Relaxed structures: Mg2WPd9

In Mg2WPd9, one Mg atom in 8 was replaced by Al or Sn. All runs used one cell of 48 atoms, in which the atoms and the lattice relaxed.

Al substituting for Mg in Mg2WPd9 (P4/mmm), 1 in 8, relaxed in r2SCAN:
{"group": "I4mm", "cell": {"a": 7.796, "c": 23.76}, "sites": [["Al", "2a", 0, 0, 0.1731], ["Mg", "2a", 0, 0, 0.3321], ["Mg", "2a", 0, 0, 0.6686], ["Mg", "2a", 0, 0, 0.8306], ["Mg", "4b", 0, 0.5, 0.1685], ["Mg", "4b", 0, 0.5, 0.3311], ["Pd", "8c", 0.2428, 0.2428, 0.164], ["Pd", "8c", 0.2493, 0.2493, 0.5002], ["Pd", "8c", 0.2497, 0.2497, 0.8355], ["Pd", "8d", 0, 0.2482, 0.2496], ["Pd", "8d", 0, 0.2482, 0.0787], ["Pd", "8d", 0, 0.2502, 0.4211], ["Pd", "8d", 0, 0.2502, 0.5798], ["Pd", "8d", 0, 0.2502, 0.921], ["Pd", "8d", 0, 0.2507, 0.7491], ["W", "2a", 0, 0, 0.5003], ["W", "2a", 0, 0, 0.9987], ["W", "4b", 0, 0.5, 0.0005]]}

Al substituting for Mg in Mg2WPd9 (P4/mmm), 1 in 8, relaxed in PBEsol:
{"group": "I4mm", "cell": {"a": 7.758, "c": 23.544}, "sites": [["Al", "2a", 0, 0, 0.1723], ["Mg", "2a", 0, 0, 0.3322], ["Mg", "2a", 0, 0, 0.6684], ["Mg", "2a", 0, 0, 0.8309], ["Mg", "4b", 0, 0.5, 0.1683], ["Mg", "4b", 0, 0.5, 0.3313], ["Pd", "8c", 0.244, 0.244, 0.1643], ["Pd", "8c", 0.2497, 0.2497, 0.5002], ["Pd", "8c", 0.2499, 0.2499, 0.8352], ["Pd", "8d", 0, 0.2481, 0.0793], ["Pd", "8d", 0, 0.2481, 0.2495], ["Pd", "8d", 0, 0.2501, 0.4208], ["Pd", "8d", 0, 0.2502, 0.5799], ["Pd", "8d", 0, 0.2502, 0.9207], ["Pd", "8d", 0, 0.2507, 0.7493], ["W", "2a", 0, 0, 0.5003], ["W", "2a", 0, 0, 0.9988], ["W", "4b", 0, 0.5, 0.0005]]}

Al substituting for Mg in Mg2WPd9 (P4/mmm), 1 in 8, relaxed in HSE06:
{"group": "I4mm", "cell": {"a": 7.779, "c": 23.899}, "sites": [["Al", "2a", 0, 0, 0.1746], ["Mg", "2a", 0, 0, 0.3319], ["Mg", "2a", 0, 0, 0.6687], ["Mg", "2a", 0, 0, 0.8302], ["Mg", "4b", 0, 0.5, 0.1686], ["Mg", "4b", 0, 0.5, 0.3311], ["Pd", "8c", 0.2409, 0.2409, 0.163], ["Pd", "8c", 0.2488, 0.2488, 0.5002], ["Pd", "8c", 0.2494, 0.2494, 0.8364], ["Pd", "8d", 0, 0.2483, 0.2498], ["Pd", "8d", 0, 0.2486, 0.0774], ["Pd", "8d", 0, 0.25, 0.9221], ["Pd", "8d", 0, 0.2503, 0.579], ["Pd", "8d", 0, 0.2503, 0.4219], ["Pd", "8d", 0, 0.2507, 0.7489], ["W", "2a", 0, 0, 0.5004], ["W", "2a", 0, 0, 0.9987], ["W", "4b", 0, 0.5, 0.0005]]}

Sn substituting for Mg in Mg2WPd9 (P4/mmm), 1 in 8, relaxed in r2SCAN:
{"group": "I4mm", "cell": {"a": 7.817, "c": 23.819}, "sites": [["Mg", "2a", 0, 0, 0.3322], ["Mg", "2a", 0, 0, 0.669], ["Mg", "2a", 0, 0, 0.831], ["Mg", "4b", 0, 0.5, 0.1688], ["Mg", "4b", 0, 0.5, 0.332], ["Pd", "8c", 0.2495, 0.2495, 0.1639], ["Pd", "8c", 0.2496, 0.2496, 0.8358], ["Pd", "8c", 0.2498, 0.2498, 0.4998], ["Pd", "8d", 0, 0.2497, 0.5788], ["Pd", "8d", 0, 0.2499, 0.4211], ["Pd", "8d", 0, 0.25, 0.75], ["Pd", "8d", 0, 0.2502, 0.921], ["Pd", "8d", 0, 0.2504, 0.0781], ["Pd", "8d", 0, 0.2521, 0.2508], ["Sn", "2a", 0, 0, 0.1711], ["W", "2a", 0, 0, 0.4998], ["W", "2a", 0, 0, 0.9979], ["W", "4b", 0, 0.5, 0]]}

Sn substituting for Mg in Mg2WPd9 (P4/mmm), 1 in 8, relaxed in PBEsol:
{"group": "I4mm", "cell": {"a": 7.778, "c": 23.606}, "sites": [["Mg", "2a", 0, 0, 0.3323], ["Mg", "2a", 0, 0, 0.6687], ["Mg", "2a", 0, 0, 0.8313], ["Mg", "4b", 0, 0.5, 0.1685], ["Mg", "4b", 0, 0.5, 0.3322], ["Pd", "8c", 0.2496, 0.2496, 0.8355], ["Pd", "8c", 0.2498, 0.2498, 0.1642], ["Pd", "8c", 0.2499, 0.2499, 0.4998], ["Pd", "8d", 0, 0.2497, 0.579], ["Pd", "8d", 0, 0.2499, 0.4209], ["Pd", "8d", 0, 0.2499, 0.7501], ["Pd", "8d", 0, 0.2502, 0.9207], ["Pd", "8d", 0, 0.2503, 0.0784], ["Pd", "8d", 0, 0.2521, 0.2508], ["Sn", "2a", 0, 0, 0.1707], ["W", "2a", 0, 0, 0.4998], ["W", "2a", 0, 0, 0.998], ["W", "4b", 0, 0.5, 0.5]]}

Sn substituting for Mg in Mg2WPd9 (P4/mmm), 1 in 8, relaxed in HSE06:
{"group": "I4mm", "cell": {"a": 7.802, "c": 23.928}, "sites": [["Mg", "2a", 0, 0, 0.332], ["Mg", "2a", 0, 0, 0.6693], ["Mg", "2a", 0, 0, 0.8306], ["Mg", "4b", 0, 0.5, 0.169], ["Mg", "4b", 0, 0.5, 0.3318], ["Pd", "8c", 0.2485, 0.2485, 0.1631], ["Pd", "8c", 0.2496, 0.2496, 0.8365], ["Pd", "8c", 0.2498, 0.2498, 0.4998], ["Pd", "8d", 0, 0.2497, 0.578], ["Pd", "8d", 0, 0.2499, 0.4221], ["Pd", "8d", 0, 0.2501, 0.9219], ["Pd", "8d", 0, 0.2501, 0.7498], ["Pd", "8d", 0, 0.2501, 0.0773], ["Pd", "8d", 0, 0.2519, 0.2507], ["Sn", "2a", 0, 0, 0.1718], ["W", "2a", 0, 0, 0.4999], ["W", "2a", 0, 0, 0.9978], ["W", "4b", 0, 0.5, 0.0001]]}
